Relaxed structures: Co3Sn4

One point defect at a time was put into Co3Sn4: Co vacancy (next to 1 Co and 7 Sn); Sn vacancy (6-fold site). The perfect cell has 28 atoms. Its lattice was held, and the atoms relaxed.

A neutral Co vacancy (next to 1 Co and 7 Sn) in Co3Sn4 (R-3m), 28-atom cell, spin-polarized, relaxed in r2SCAN:
{"group": "R3m", "cell": {"a": 8.075, "c": 26.581}, "sites": [["Co", "3a", 0, 0, 0.0043], ["Co", "3a", 0, 0, 0.0932], ["Co", "9b", 0.0025, 0.5013, 0.9092], ["Co", "9b", 0.1669, 0.3338, 0.4235], ["Co", "9b", 0.1669, 0.3339, 0.3328], ["Sn", "3a", 0, 0, 0.1998], ["Sn", "3a", 0, 0, 0.3776], ["Sn", "3a", 0, 0, 0.62], ["Sn", "3a", 0, 0, 0.7994], ["Sn", "9b", 0.0127, 0.5063, 0.6207], ["Sn", "9b", 0.1668, 0.3337, 0.7134], ["Sn", "9b", 0.1675, 0.335, 0.5344], ["Sn", "9b", 0.1696, 0.3393, 0.132]]}

A neutral Co vacancy (next to 1 Co and 7 Sn) in Co3Sn4 (R-3m), 28-atom cell, spin-polarized, relaxed in PBEsol:
{"group": "R3m", "cell": {"a": 8.026, "c": 26.509}, "sites": [["Co", "3a", 0, 0, 0.9052], ["Co", "3a", 0, 0, 0.9976], ["Co", "9b", 0.0026, 0.5013, 0.0001], ["Co", "9b", 0.1667, 0.3334, 0.242], ["Co", "9b", 0.1681, 0.3361, 0.4262], ["Sn", "3a", 0, 0, 0.2028], ["Sn", "3a", 0, 0, 0.3793], ["Sn", "3a", 0, 0, 0.6231], ["Sn", "3a", 0, 0, 0.8008], ["Sn", "9b", 0.0021, 0.501, 0.621], ["Sn", "9b", 0.0063, 0.5032, 0.2005], ["Sn", "9b", 0.0071, 0.5036, 0.798], ["Sn", "9b", 0.1701, 0.3401, 0.7117]]}

A neutral Sn vacancy (6-fold site) in Co3Sn4 (R-3m), 28-atom cell, spin-polarized, relaxed in r2SCAN:
{"group": "R3m", "cell": {"a": 8.075, "c": 26.581}, "sites": [["Co", "3a", 0, 0, 0.4089], ["Co", "3a", 0, 0, 0.4989], ["Co", "3a", 0, 0, 0.59], ["Co", "9b", 0.0001, 0.5, 0.4088], ["Co", "9b", 0.1677, 0.3353, 0.9236], ["Co", "9b", 0.1686, 0.3371, 0.8334], ["Sn", "3a", 0, 0, 0.3025], ["Sn", "3a", 0, 0, 0.7014], ["Sn", "3a", 0, 0, 0.8801], ["Sn", "9b", 0.0015, 0.5008, 0.8789], ["Sn", "9b", 0.0089, 0.5045, 0.7026], ["Sn", "9b", 0.1673, 0.3347, 0.6318], ["Sn", "9b", 0.168, 0.3359, 0.4532]]}

A neutral Sn vacancy (6-fold site) in Co3Sn4 (R-3m), 28-atom cell, spin-polarized, relaxed in PBEsol:
{"group": "R3m", "cell": {"a": 8.026, "c": 26.509}, "sites": [["Co", "3a", 0, 0, 0.4075], ["Co", "3a", 0, 0, 0.5004], ["Co", "3a", 0, 0, 0.5945], ["Co", "9b", 0.0034, 0.5017, 0.4085], ["Co", "9b", 0.1675, 0.335, 0.8343], ["Co", "9b", 0.1677, 0.3353, 0.924], ["Sn", "3a", 0, 0, 0.1215], ["Sn", "3a", 0, 0, 0.2981], ["Sn", "3a", 0, 0, 0.6974], ["Sn", "9b", 0.0016, 0.5008, 0.7019], ["Sn", "9b", 0.1679, 0.3358, 0.4561], ["Sn", "9b", 0.1682, 0.3364, 0.2125], ["Sn", "9b", 0.172, 0.3441, 0.6302]]}
